Crystal record: Ca3Sc3Si2TaO14 (P321)

Ca3Sc3Si2TaO14 was built from Ca3Ga3Si2TaO14 (P321) by replacing Ga by Sc.

VASP relaxed the cell in HSE06, with PBE PAW potentials (O, Si, Ca_sv, Sc_sv, Ta_pv), a 520 eV cutoff, Gaussian smearing of 0.02 eV, 25% exact exchange screened at 0.2 1/Å, and energies, forces and stresses corrected to twice the k-points along each axis by r2SCAN's change. A copy was also relaxed with r2SCAN (VASP) and the machine-learned potential MACE-MPA-0.

Computing times, on virtual CPUs of a shared Intel Xeon server
Method | k-points | One run
HSE06 (VASP) | 2×2×3 | 13 min on 16 CPUs
r2SCAN (VASP) | 3×3×5 | 4 min on 4 CPUs
SCAN+rVV10 (VASP) | 3×3×5 | 6.7 min on 4 CPUs
rSCAN (VASP) | 3×3×5 | 9.8 min on 2 CPUs
MACE-MPA-0 | n/a | under 1 s on 1 CPU
One run is the wall time to compute the 23-atom cell from scratch, at fixed geometry with those k-points, plus any analysis of its bands, orbitals and charges, which differs between methods. Semilocal runs correct the energies, forces and stresses of HSE06 (VASP) for a coarse k-mesh, and a single run's time leaves them out.

A machine-learned potential finds that this structure, once disturbed, distorts and gains at least 7 meV per atom. The HSE06 k-mesh is coarse, which can put its gap about 0.05 eV off.

Property | HSE06 | r2SCAN | MACE-MPA-0
Band gap (eV) | 6.18 | 4.92 | n/a
Formation energy (eV/atom) | −3.337 | −3.461 | −3.328
Volume per atom (Å³) | 13.10 | 13.09 | 13.45
Harmonic-mean electron mass (m_e) | 4.587 | n/a | n/a

In HSE06 the gap is indirect.

At 0 K, MACE-MPA-0 finds it unstable, with imaginary vibration at the zone centre (down to 92i cm⁻¹).

data_Ca3Sc3Si2TaO14
_symmetry_space_group_name_H-M 'P321'
_symmetry_Int_Tables_number 150
_cell_length_a 8.189
_cell_length_b 8.189
_cell_length_c 5.189
_cell_angle_alpha 90
_cell_angle_beta 90
_cell_angle_gamma 120
loop_
_atom_site_label
_atom_site_fract_x
_atom_site_fract_y
_atom_site_fract_z
O1 0.3333 0.6667 0.2599
O2 0.0414 0.2043 0.2413
O3 0.4824 0.3332 0.3022
Si1 0.6667 0.3333 0.4294
Ca1 0 0.4233 0
Sc1 0 0.7609 0.5
Ta1 0 0 0